Relaxed structures: VZn3

In VZn3, every V atom was replaced by Ti, Mn, Nb or W. Each began in the structure of VZn3, and the atoms and the lattice relaxed within its symmetry.

TiZn3 (Pm-3m), relaxed in PBE (SIESTA):
{"group": "Pm-3m", "cell": {"a": 3.912}, "sites": [["Ti", "1a", 0, 0, 0], ["Zn", "3c", 0, 0.5, 0.5]]}

MnZn3 (Pm-3m), spin-polarized, not the ground state, relaxed in PBE (SIESTA):
{"group": "Pm-3m", "cell": {"a": 3.787}, "sites": [["Mn", "1a", 0, 0, 0], ["Zn", "3c", 0, 0.5, 0.5]]}

NbZn3 (Pm-3m), relaxed in PBE (SIESTA):
{"group": "Pm-3m", "cell": {"a": 3.919}, "sites": [["Nb", "1a", 0, 0, 0], ["Zn", "3c", 0, 0.5, 0.5]]}

WZn3 (Pm-3m), relaxed in PBEsol (VASP):
{"group": "Pm-3m", "cell": {"a": 3.809}, "sites": [["W", "1a", 0, 0, 0], ["Zn", "3c", 0, 0.5, 0.5]]}

WZn3 (Pm-3m), relaxed in r2SCAN (VASP):
{"group": "Pm-3m", "cell": {"a": 3.822}, "sites": [["W", "1a", 0, 0, 0], ["Zn", "3c", 0, 0.5, 0.5]]}

WZn3 (Pm-3m), relaxed in PBE (SIESTA):
{"group": "Pm-3m", "cell": {"a": 3.841}, "sites": [["W", "1a", 0, 0, 0], ["Zn", "3c", 0, 0.5, 0.5]]}

NbZn3 (Pm-3m), held on the lattice of VZn3, relaxed in PBEsol (VASP):
{"group": "Pm-3m", "cell": {"a": 3.765}, "sites": [["Nb", "1a", 0, 0, 0], ["Zn", "3c", 0, 0.5, 0.5]]}

NbZn3 (Pm-3m), held on the lattice of VZn3, relaxed in r2SCAN (VASP):
{"group": "Pm-3m", "cell": {"a": 3.787}, "sites": [["Nb", "1a", 0, 0, 0], ["Zn", "3c", 0, 0.5, 0.5]]}

NbZn3 (Pm-3m), held on the lattice of VZn3, relaxed in PBE (SIESTA):
{"group": "Pm-3m", "cell": {"a": 3.817}, "sites": [["Nb", "1a", 0, 0, 0], ["Zn", "3c", 0, 0.5, 0.5]]}
